Relaxed structures: Cd2Hg2S3Se

In Cd2Hg2S3Se, one Se atom in 4 was replaced by P, Cl or I. All runs used one cell of 32 atoms, in which the atoms and the lattice relaxed.

Cd2Hg2S3Se (Pm), relaxed in vdW-DF2 (VASP):
{"group": "Pm", "cell": {"a": 6.218, "b": 4.379, "c": 8.777, "beta": 90.06}, "sites": [["Cd", "1a", 0.0088, 0, 0.9891], ["Cd", "1b", 0.5073, 0.5, 0.752], ["Hg", "1a", 0.0028, 0, 0.509], ["Hg", "1b", 0.4796, 0.5, 0.2494], ["S", "1a", 0.7444, 0, 0.7547], ["S", "1b", 0.246, 0.5, 0.9903], ["S", "1b", 0.2552, 0.5, 0.5094], ["Se", "1a", 0.7559, 0, 0.2461]]}

Cd2Hg2S3Se (Pm), relaxed in r2SCAN+rVV10 (our DFT code):
{"group": "Pm", "cell": {"a": 5.935, "b": 4.196, "c": 8.386, "beta": 90.03}, "sites": [["Cd", "1a", 0.008, 0, 0.9921], ["Cd", "1b", 0.508, 0.5, 0.7502], ["Hg", "1a", 0.0049, 0, 0.5085], ["Hg", "1b", 0.4791, 0.5, 0.249], ["S", "1a", 0.7472, 0, 0.7528], ["S", "1b", 0.2481, 0.5, 0.9919], ["S", "1b", 0.2523, 0.5, 0.507], ["Se", "1a", 0.7525, 0, 0.2487]]}

P substituting for Se in Cd2Hg2S3Se (Pm), 1 in 4, relaxed in r2SCAN (our DFT code):
32
Lattice="5.9769 0 8.4008 -5.9701 8.3844 -0.0048 -5.9701 -8.3844 -0.0048" pbc="T T T"
P -7.404 0 2
Se -1.516 -4.207 2.095
Hg -3.139 -2.088 2.139
Hg -8.952 -1.893 2.107
Se -1.475 0 2.077
Hg -8.952 1.893 2.107
Hg -3.139 2.088 2.139
Se -1.516 4.207 2.095
Hg -6.12 0 4.062
S -4.448 -6.28 4.236
Hg -5.928 -4.183 4.227
Hg -5.928 4.183 4.227
S -4.448 6.28 4.236
S -4.487 -2.063 4.288
Hg 0.048 0 4.259
S -4.487 2.063 4.288
Cd -2.93 -6.289 6.298
S -1.493 -4.185 6.314
Cd -2.949 -2.096 6.328
S -1.499 0 6.306
S 4.483 0 6.309
Cd -2.949 2.096 6.328
S -1.493 4.185 6.314
Cd -2.93 6.289 6.298
Cd 0.042 -4.193 8.346
S 1.497 -2.098 8.344
Cd -5.896 0 8.298
Cd 0.037 0 8.343
S 1.497 2.098 8.344
Cd 0.042 4.193 8.346
S 1.493 -6.277 8.378
S 1.493 6.277 8.378

P substituting for Se in Cd2Hg2S3Se (Pm), 1 in 4, relaxed in PBEsol (our DFT code):
32
Lattice="5.9162 0 8.3264 -5.9107 8.3178 -0.0039 -5.9107 -8.3178 -0.0039" pbc="T T T"
P -7.333 0 1.999
Se -1.497 -4.172 2.081
Hg -3.1 -2.073 2.107
Hg -8.864 -1.893 2.077
Se -1.458 0 2.067
Hg -8.864 1.893 2.077
Hg -3.1 2.073 2.107
Se -1.497 4.172 2.081
Hg -6.04 0 4.047
S -4.403 -6.231 4.194
Hg -5.863 -4.153 4.205
S -4.442 -2.049 4.242
Hg 0.056 0 4.234
S -4.442 2.049 4.242
Hg -5.863 4.153 4.205
S -4.403 6.231 4.194
Cd -2.907 -6.241 6.243
Cd -2.907 6.241 6.243
S -1.484 -4.153 6.258
Cd -2.924 -2.078 6.268
S -1.486 0 6.251
S 4.435 0 6.253
Cd -2.924 2.078 6.268
S -1.484 4.153 6.258
Cd -5.843 0 8.23
S 1.476 -6.228 8.301
Cd 0.038 -4.159 8.271
S 1.474 -2.078 8.27
Cd 0.022 0 8.282
S 1.474 2.078 8.27
Cd 0.038 4.159 8.271
S 1.476 6.228 8.301

P substituting for Se in Cd2Hg2S3Se (Pm), 1 in 4, relaxed in vdW-DF2 (VASP):
32
Lattice="6.2139 0 8.749 -6.2139 8.7097 0 -6.2139 -8.7097 0" pbc="T T T"
P -7.696 0 2.062
Se -1.517 0 2.138
Se -7.764 -4.343 2.161
Hg -3.27 -2.171 2.242
Hg -9.317 -1.973 2.21
Hg -9.317 1.973 2.21
Hg -3.27 2.171 2.242
Se -7.764 4.343 2.161
Hg -6.398 0 4.236
Hg -6.176 -4.352 4.417
S 1.601 -2.181 4.447
Hg 0.029 0 4.44
S 1.601 2.181 4.447
Hg -6.176 4.352 4.417
S -4.662 -2.142 4.491
S -4.662 2.142 4.491
Cd -3.059 -6.531 6.59
S -1.577 -4.35 6.597
Cd -3.077 -2.181 6.603
S -1.587 0 6.589
S 4.636 0 6.586
Cd -3.077 2.181 6.603
S -1.577 4.35 6.597
Cd -3.059 6.531 6.59
Cd -6.137 0 8.619
Cd 0.046 -4.366 8.67
S -4.674 -2.183 8.708
S 1.533 -2.182 8.686
Cd 0.04 0 8.663
S -4.674 2.183 8.708
S 1.533 2.182 8.686
Cd 0.046 4.366 8.67

Cl substituting for Se in Cd2Hg2S3Se (Pm), 1 in 4, relaxed in r2SCAN (our DFT code):
32
Lattice="6.0084 0 8.4649 -6.0053 8.4556 -0.0022 -6.0053 -8.4556 -0.0022" pbc="T T T"
Hg -3.057 -2.148 2.04
Hg -3.057 2.148 2.04
Hg -3.316 -6.127 2.085
Se -7.446 -4.175 2.103
Cl -7.429 0 2.08
Se -1.483 0 2.122
Se -7.446 4.175 2.103
Hg -3.316 6.127 2.085
S -4.453 -2.147 4.238
S -4.453 2.147 4.238
S 1.514 -2.087 4.296
Hg -0.019 0 4.347
S 1.514 2.087 4.296
Hg 0.028 -4.219 4.351
Hg 0.028 4.219 4.351
Hg -5.716 0 4.567
Cd -2.963 -6.346 6.344
Cd -2.951 -2.123 6.315
S 4.485 0 6.349
Cd -2.951 2.123 6.315
Cd -2.963 6.346 6.344
S -1.534 -4.236 6.381
S -1.54 0 6.426
S -1.534 4.236 6.381
S -4.531 -2.1 8.35
S -4.531 2.1 8.35
Cd 0.052 -4.215 8.369
S 1.481 -2.102 8.387
Cd -5.998 0 8.408
Cd 0.051 0 8.412
S 1.481 2.102 8.387
Cd 0.052 4.215 8.369

Cl substituting for Se in Cd2Hg2S3Se (Pm), 1 in 4, relaxed in PBEsol (our DFT code):
32
Lattice="5.9502 0 8.3872 -5.9487 8.3791 -0.001 -5.9487 -8.3791 -0.001" pbc="T T T"
Hg -3.031 -2.128 2.03
Hg -3.031 2.128 2.03
Hg -3.261 -6.091 2.068
Se -7.374 -4.142 2.087
Cl -7.368 0 2.066
Se -1.47 0 2.103
Se -7.374 4.142 2.087
Hg -3.261 6.091 2.068
S -4.417 -2.126 4.199
S -4.417 2.126 4.199
Hg 0.033 -4.178 4.312
S 1.5 -2.068 4.254
Hg -0.012 0 4.307
S 1.5 2.068 4.254
Hg 0.033 4.178 4.312
Hg -5.686 0 4.51
Cd -2.942 -6.285 6.292
S -1.52 -4.197 6.318
Cd -2.93 -2.103 6.26
S 4.434 0 6.288
Cd -2.93 2.103 6.26
S -1.52 4.197 6.318
Cd -2.942 6.285 6.292
S -1.526 0 6.359
Cd 0.05 -4.183 8.291
S -4.486 -2.077 8.281
S 1.464 -2.085 8.319
Cd -5.946 0 8.327
Cd 0.048 0 8.328
S -4.486 2.077 8.281
S 1.464 2.085 8.319
Cd 0.05 4.183 8.291

Cl substituting for Se in Cd2Hg2S3Se (Pm), 1 in 4, relaxed in vdW-DF2 (VASP):
32
Lattice="6.2484 0 8.8083 -6.2461 8.7708 -0.0017 -6.2461 -8.7708 -0.0017" pbc="T T T"
Hg -3.186 -2.225 2.122
Cl -7.687 0 2.145
Hg -3.186 2.225 2.122
Hg -3.423 -6.405 2.174
Se -7.739 -4.322 2.17
Se -1.525 0 2.19
Se -7.739 4.322 2.17
Hg -3.423 6.405 2.174
S -4.614 -2.222 4.441
S -4.614 2.222 4.441
Hg 0.011 -4.387 4.526
S 1.589 -2.169 4.488
Hg -0.029 0 4.531
S 1.589 2.169 4.488
Hg 0.011 4.387 4.526
Hg -5.984 0 4.719
Cd -3.08 -6.584 6.604
Cd -3.075 -2.201 6.6
S 4.654 0 6.621
Cd -3.075 2.201 6.6
Cd -3.08 6.584 6.604
S -1.611 -4.392 6.657
S -1.617 0 6.707
S -1.611 4.392 6.657
Cd 0.051 -4.364 8.697
S -4.728 -2.182 8.687
S 1.53 -2.179 8.706
Cd -6.234 0 8.734
Cd 0.065 0 8.724
S -4.728 2.182 8.687
S 1.53 2.179 8.706
Cd 0.051 4.364 8.697

Cl substituting for Se in Cd2Hg2S3Se (Pm), 1 in 4, relaxed in HSE06 (our DFT code):
32
Lattice="6.0101 0 8.4647 -6.0114 8.4725 0.0009 -6.0114 -8.4725 0.0009" pbc="T T T"
Hg -3.305 -6.126 2.095
Se -7.468 -4.202 2.106
Hg -3.069 -2.133 2.063
Cl -7.441 0 2.052
Se -1.49 0 2.123
Hg -3.069 2.133 2.063
Se -7.468 4.202 2.106
Hg -3.305 6.126 2.095
Hg 0.025 -4.237 4.34
S -4.471 -2.144 4.251
S 1.509 -2.101 4.288
Hg -0.003 0 4.33
S -4.471 2.144 4.251
S 1.509 2.101 4.288
Hg 0.025 4.237 4.34
Hg -5.736 0 4.578
Cd -2.972 -6.355 6.348
Cd -2.955 -2.127 6.331
Cd -2.955 2.127 6.331
Cd -2.972 6.355 6.348
S -1.532 -4.244 6.371
S -1.534 0 6.404
S 4.486 0 6.352
S -1.532 4.244 6.371
Cd 0.043 -4.222 8.372
S -4.535 -2.107 8.373
S 1.482 -2.109 8.397
Cd -6.002 0 8.42
Cd 0.056 0 8.392
S -4.535 2.107 8.373
S 1.482 2.109 8.397
Cd 0.043 4.222 8.372

I substituting for Se in Cd2Hg2S3Se (Pm), 1 in 4, relaxed in r2SCAN (our DFT code):
32
Lattice="6.0301 0 8.5095 -6.0244 8.5038 -0.004 -6.0244 -8.5038 -0.004" pbc="T T T"
Hg -3.4 -6.05 2.1
Se -7.489 -4.254 2.101
Hg -3.1 -2.114 2.075
Se -1.483 0 2.131
Hg -3.1 2.114 2.075
Se -7.489 4.254 2.101
Hg -3.4 6.05 2.1
I -7.492 0 2.154
S -4.447 -2.167 4.298
S 1.5 -2.139 4.336
Hg 0.036 0 4.318
S 1.5 2.139 4.336
S -4.447 2.167 4.298
Hg -0.003 -4.279 4.35
Hg -0.003 4.279 4.35
Hg -5.669 0 4.698
Cd -2.948 -6.372 6.355
S -1.53 -4.257 6.41
Cd -2.939 -2.139 6.377
S -1.535 0 6.392
S 4.502 0 6.425
Cd -2.939 2.139 6.377
S -1.53 4.257 6.41
Cd -2.948 6.372 6.355
Cd 0.172 0 8.261
Cd 0.04 -4.225 8.409
S -4.561 -2.132 8.386
S 1.521 -2.138 8.41
S -4.561 2.132 8.386
S 1.521 2.138 8.41
Cd 0.04 4.225 8.409
Cd -5.999 0 8.469

I substituting for Se in Cd2Hg2S3Se (Pm), 1 in 4, relaxed in PBEsol (our DFT code):
32
Lattice="5.9718 0 8.4269 -5.9698 8.4234 -0.0014 -5.9698 -8.4234 -0.0014" pbc="T T T"
Hg -3.339 -6.026 2.081
Se -7.419 -4.212 2.09
Hg -3.07 -2.099 2.063
I -7.426 0 2.133
Se -1.472 0 2.11
Hg -3.07 2.099 2.063
Se -7.419 4.212 2.09
Hg -3.339 6.026 2.081
Hg 0.009 -4.233 4.315
S -4.414 -2.144 4.256
S 1.483 -2.114 4.29
Hg 0.029 0 4.282
S -4.414 2.144 4.256
S 1.483 2.114 4.29
Hg 0.009 4.233 4.315
Hg -5.654 0 4.625
Cd -2.931 -6.308 6.301
S -1.518 -4.215 6.345
Cd -2.924 -2.119 6.32
S -1.526 0 6.33
Cd -2.924 2.119 6.32
S -1.518 4.215 6.345
Cd -2.931 6.308 6.301
S 4.45 0 6.358
Cd 0.172 0 8.177
Cd 0.033 -4.19 8.33
S -4.523 -2.11 8.315
S 1.504 -2.12 8.34
S -4.523 2.11 8.315
S 1.504 2.12 8.34
Cd 0.033 4.19 8.33
Cd -5.951 0 8.384

I substituting for Se in Cd2Hg2S3Se (Pm), 1 in 4, relaxed in vdW-DF2 (VASP):
32
Lattice="6.2761 0 8.8616 -6.2699 8.8236 -0.0044 -6.2699 -8.8236 -0.0044" pbc="T T T"
Hg -3.525 -6.321 2.19
Se -7.787 -4.402 2.166
Hg -3.222 -2.194 2.156
I -7.765 0 2.227
Se -1.522 0 2.202
Hg -3.222 2.194 2.156
Se -7.787 4.402 2.166
Hg -3.525 6.321 2.19
Hg -0.024 -4.451 4.529
S -4.607 -2.246 4.504
S 1.576 -2.226 4.535
Hg 0.033 0 4.504
S -4.607 2.246 4.504
S 1.576 2.226 4.535
Hg -0.024 4.451 4.529
Hg -5.924 0 4.869
Cd -3.068 -6.613 6.627
Cd -3.068 6.613 6.627
S -1.606 -4.417 6.693
Cd -3.06 -2.221 6.662
S -1.61 0 6.676
S 4.677 0 6.705
Cd -3.06 2.221 6.662
S -1.606 4.417 6.693
Cd 0.178 0 8.583
Cd 0.043 -4.378 8.738
S -4.76 -2.216 8.727
S 1.571 -2.213 8.736
S -4.76 2.216 8.727
S 1.571 2.213 8.736
Cd 0.043 4.378 8.738
Cd -6.242 0 8.803

I substituting for Se in Cd2Hg2S3Se (Pm), 1 in 4, relaxed in r2SCAN+rVV10 (our DFT code):
32
Lattice="5.9959 0 8.4631 -5.9891 8.4547 -0.0048 -5.9891 -8.4547 -0.0048" pbc="T T T"
Hg -3.385 -6.016 2.083
Se -7.44 -4.225 2.089
Hg -3.08 -2.106 2.056
Se -1.475 0 2.127
Hg -3.08 2.106 2.056
Se -7.44 4.225 2.089
Hg -3.385 6.016 2.083
I -7.456 0 2.159
Hg -0.006 -4.253 4.331
S -4.418 -2.162 4.265
S 1.49 -2.126 4.313
Hg 0.037 0 4.303
S 1.49 2.126 4.313
S -4.418 2.162 4.265
Hg -0.006 4.253 4.331
Hg -5.624 0 4.671
Cd -2.928 -6.339 6.316
Cd -2.92 -2.128 6.333
Cd -2.92 2.128 6.333
Cd -2.928 6.339 6.316
S -1.521 -4.234 6.379
S -1.528 0 6.361
S 4.478 0 6.387
S -1.521 4.234 6.379
Cd 0.164 0 8.23
S -4.533 -2.114 8.331
S -4.533 2.114 8.331
Cd 0.046 -4.204 8.364
S 1.514 -2.124 8.362
Cd -5.968 0 8.425
S 1.514 2.124 8.362
Cd 0.046 4.204 8.364

I substituting for Se in Cd2Hg2S3Se (Pm), 1 in 4, relaxed in HSE06 (our DFT code):
32
Lattice="6.0283 0 8.5009 -6.0314 8.5157 0.0022 -6.0314 -8.5157 0.0022" pbc="T T T"
Hg -3.375 -6.074 2.109
Se -7.507 -4.265 2.114
Hg -3.099 -2.113 2.094
I -7.508 0 2.143
Se -1.494 0 2.128
Hg -3.099 2.113 2.094
Se -7.507 4.265 2.114
Hg -3.375 6.074 2.109
Hg 0.005 -4.285 4.347
S -4.471 -2.16 4.301
S 1.492 -2.141 4.32
Hg 0.028 0 4.307
S 1.492 2.141 4.32
S -4.471 2.16 4.301
Hg 0.005 4.285 4.347
Hg -5.712 0 4.683
Cd -2.964 -6.376 6.359
S -1.533 -4.261 6.397
Cd -2.956 -2.142 6.383
S -1.538 0 6.381
S 4.499 0 6.415
Cd -2.956 2.142 6.383
S -1.533 4.261 6.397
Cd -2.964 6.376 6.359
Cd 0.175 0 8.245
Cd 0.025 -4.232 8.409
S -4.571 -2.138 8.408
S 1.515 -2.143 8.416
S -4.571 2.138 8.408
S 1.515 2.143 8.416
Cd 0.025 4.232 8.409
Cd -6.012 0 8.474
